Relaxed structures: Ti3Sb

Biaxial strain was applied to Ti3Sb in the (001) plane. Positive strain is tensile. The atoms and the rest of the lattice relaxed, so that the only stress is the imposed one.

Ti3Sb (Pm-3n), -0.8% biaxial strain in the (001) plane, relaxed in r2SCAN (VASP):
{"group": "P4_2/mmc", "cell": {"a": 5.165, "c": 5.237}, "sites": [["Sb", "2c", 0, 0.5, 0], ["Ti", "2e", 0, 0, 0.25], ["Ti", "4k", 0.2486, 0.5, 0.5]]}

Ti3Sb (Pm-3n), -0.8% biaxial strain in the (001) plane, relaxed in PBEsol (GPAW):
{"group": "P4_2/mmc", "cell": {"a": 5.106, "c": 5.178}, "sites": [["Sb", "2c", 0, 0.5, 0], ["Ti", "2e", 0, 0, 0.25], ["Ti", "4k", 0.2486, 0.5, 0.5]]}

Ti3Sb (Pm-3n), -1.6% biaxial strain in the (001) plane, relaxed in r2SCAN (VASP):
{"group": "P4_2/mmc", "cell": {"a": 5.124, "c": 5.266}, "sites": [["Sb", "2c", 0, 0.5, 0], ["Ti", "2e", 0, 0, 0.25], ["Ti", "4k", 0.2474, 0.5, 0.5]]}

Ti3Sb (Pm-3n), -1.6% biaxial strain in the (001) plane, relaxed in PBEsol (GPAW):
{"group": "P4_2/mmc", "cell": {"a": 5.065, "c": 5.208}, "sites": [["Sb", "2c", 0, 0.5, 0], ["Ti", "2e", 0, 0, 0.25], ["Ti", "4k", 0.2473, 0.5, 0.5]]}

Ti3Sb (Pm-3n), -2.4% biaxial strain in the (001) plane, relaxed in r2SCAN (VASP):
{"group": "P4_2/mmc", "cell": {"a": 5.082, "c": 5.297}, "sites": [["Sb", "2c", 0, 0.5, 0], ["Ti", "2e", 0, 0, 0.25], ["Ti", "4k", 0.2461, 0.5, 0.5]]}

Ti3Sb (Pm-3n), -2.4% biaxial strain in the (001) plane, relaxed in PBEsol (GPAW):
{"group": "P4_2/mmc", "cell": {"a": 5.024, "c": 5.239}, "sites": [["Sb", "2c", 0, 0.5, 0], ["Ti", "2e", 0, 0, 0.25], ["Ti", "4k", 0.246, 0.5, 0.5]]}

Ti3Sb (Pm-3n), -2.4% biaxial strain in the (001) plane, other dimensions held, relaxed in r2SCAN (VASP):
{"group": "P4_2/mmc", "cell": {"a": 5.082, "c": 5.207}, "sites": [["Sb", "2c", 0, 0.5, 0], ["Ti", "2e", 0, 0, 0.25], ["Ti", "4k", 0.2476, 0.5, 0.5]]}

Ti3Sb (Pm-3n), -2.4% biaxial strain in the (001) plane, other dimensions held, relaxed in PBEsol (GPAW):
{"group": "P4_2/mmc", "cell": {"a": 5.024, "c": 5.147}, "sites": [["Sb", "2c", 0, 0.5, 0], ["Ti", "2e", 0, 0, 0.25], ["Ti", "4k", 0.2476, 0.5, 0.5]]}
